Relaxed structures: RuCo6

Biaxial strain was applied to RuCo6 in the (100) plane. Positive strain is tensile. Indices refer to the conventional cell of the ordered crystal (C2/m). On the cubic axes of the simpler crystal in which Co and Ru aren't told apart, (100) is of the type {310}. The atoms and the rest of the lattice relaxed, so that the only stress is the imposed one.

RuCo6 (C2/m), -0.5% biaxial strain in the (100) plane, spin-polarized, relaxed in PBEsol (Quantum ESPRESSO):
{"group": "C2/m", "cell": {"a": 7.893, "b": 3.485, "c": 5.525, "beta": 97.8}, "sites": [["Co", "4i", 0.073, 0.5, 0.7065], ["Co", "4i", 0.1449, 0, 0.4327], ["Co", "4i", 0.2159, 0.5, 0.1452], ["Ru", "2a", 0, 0, 0]]}

RuCo6 (C2/m), +0.5% biaxial strain in the (100) plane, spin-polarized, relaxed in PBEsol (Quantum ESPRESSO):
{"group": "C2/m", "cell": {"a": 7.835, "b": 3.52, "c": 5.581, "beta": 98.31}, "sites": [["Co", "4i", 0.0728, 0.5, 0.7068], ["Co", "4i", 0.1449, 0, 0.4333], ["Co", "4i", 0.2159, 0.5, 0.1455], ["Ru", "2a", 0, 0, 0]]}

RuCo6 (C2/m), +1% biaxial strain in the (100) plane, spin-polarized, relaxed in PBEsol (Quantum ESPRESSO):
{"group": "C2/m", "cell": {"a": 7.805, "b": 3.537, "c": 5.609, "beta": 98.58}, "sites": [["Co", "4i", 0.0728, 0.5, 0.7069], ["Co", "4i", 0.1449, 0, 0.4336], ["Co", "4i", 0.216, 0.5, 0.1457], ["Ru", "2a", 0, 0, 0]]}

RuCo6 (C2/m), +1% biaxial strain in the (100) plane, other dimensions held, spin-polarized, relaxed in PBEsol (Quantum ESPRESSO):
{"group": "C2/m", "cell": {"a": 7.865, "b": 3.537, "c": 5.609, "beta": 98.13}, "sites": [["Co", "4i", 0.0729, 0.5, 0.7066], ["Co", "4i", 0.1449, 0, 0.4335], ["Co", "4i", 0.2158, 0.5, 0.1456], ["Ru", "2a", 0, 0, 0]]}
